Relaxed structures: AlN

Films of AlN with (10-10) faces were cut to different thicknesses. Each has the bulk's composition, and bare surfaces. The in-plane lattice was held at the bulk's, and all atoms relaxed.

The (10-10) surface of AlN (P63mc), 5.4 Å film, relaxed in PBE (GPAW):
8
Lattice="3.1363 0 0 0 5.0257 0 0 0 16.6162" pbc="T T F"
N 1.568 4.372 6.538
Al 1.568 2.609 6.817
Al 0 4.99 7.239
N 0 1.85 7.388
N 0 4.363 9.228
Al 0 2.477 9.377
Al 1.568 0.096 9.8
N 1.568 1.859 10.078

The (10-10) surface of AlN (P63mc), 8.1 Å film, relaxed in PBE (GPAW):
12
Lattice="3.1363 0 0 0 5.0257 0 0 0 19.3283" pbc="T T F"
N 1.568 4.385 6.537
Al 1.568 2.62 6.766
Al 0 4.973 7.306
N 0 1.861 7.393
N 0 4.401 9.213
Al 0 2.49 9.269
N 1.568 1.888 10.115
Al 1.568 5.003 10.059
N 1.568 4.374 11.936
Al 1.568 2.461 12.022
Al 0 0.107 12.563
N 0 1.872 12.791

The (10-10) surface of AlN (P63mc), 10.8 Å film, relaxed in PBE (GPAW):
16
Lattice="3.1363 0 0 0 5.0257 0 0 0 22.0404" pbc="T T F"
N 1.568 4.388 6.533
Al 1.568 2.622 6.755
Al 0 4.972 7.313
N 0 1.864 7.39
N 0 4.408 9.211
Al 0 2.502 9.252
N 1.568 1.891 10.116
Al 1.568 4.995 10.093
Al 1.568 2.482 11.947
N 1.568 4.404 11.925
N 0 1.895 12.829
Al 0 5.015 12.789
Al 0 2.459 14.728
N 0 4.377 14.65
Al 1.568 0.11 15.286
N 1.568 1.875 15.507
